Ni4AgCuSn2 (Pm)

The starting structure is that of Ni3Sn (P6_3/mmc), with 1/6 of the Ni replaced by Ag and 1/6 of the Ni replaced by Cu in one ordered arrangement.

We optimised the atoms and lattice with plane-wave PBEsol, keeping the symmetry. For comparison we relaxed it with the machine-learned potential PET-OMat-S.

Computing times, on virtual CPUs of a shared Intel Xeon (Granite Rapids) server
Method | k-points | One run
PBEsol | 8×9×8 | 4.9 min on 2 CPUs
r2SCAN | 8×9×8 | 9.6 min on 1 CPU
PET-OMat-S | n/a | under 1 s on 1 CPU
One run is the wall time to compute the 8-atom cell from scratch, at fixed geometry with those k-points, plus any analysis of its bands, orbitals and charges, which differs between methods.

The density of states is a broadened average over interpolated bands, and can be 20% or more from the value at the Fermi level itself. The properties listed below are for a state with no moment on Ni. The k-mesh alone can make changes of about 3% in the density of states, so its trend here is hardly resolved.

The crystal is monoclinic (Pm). Its primitive cell in extended XYZ format, in Å:
8
Lattice="2.8369 0 -4.6852 0 -4.302 0 -5.3731 0 -0.0001" pbc="T T T"
Ni 1.437 -2.151 -3.888
Ni -2.543 0 -3.137
Ni -1.304 -2.151 -3.929
Ni -3.975 0 -0.782
Cu 0.056 -2.151 -1.479
Ag -1.192 0 -0.736
Sn -2.72 -2.151 -1.619
Sn 0.096 0 -3.17

Method | Formation energy (eV/atom) | Volume per atom (Å³) | Bulk modulus (GPa) | Density of states at E_F (states/eV per atom)
PBEsol | −0.078 | 13.54 | n/a | 0.60
PET-OMat-S | −0.044 | 14.11 | 139 | n/a

It has no band gap in PBEsol, and the states at the Fermi level are mainly Ni d.

At 0 K, PET-OMat-S finds no imaginary vibration in a supercell of 64 atoms.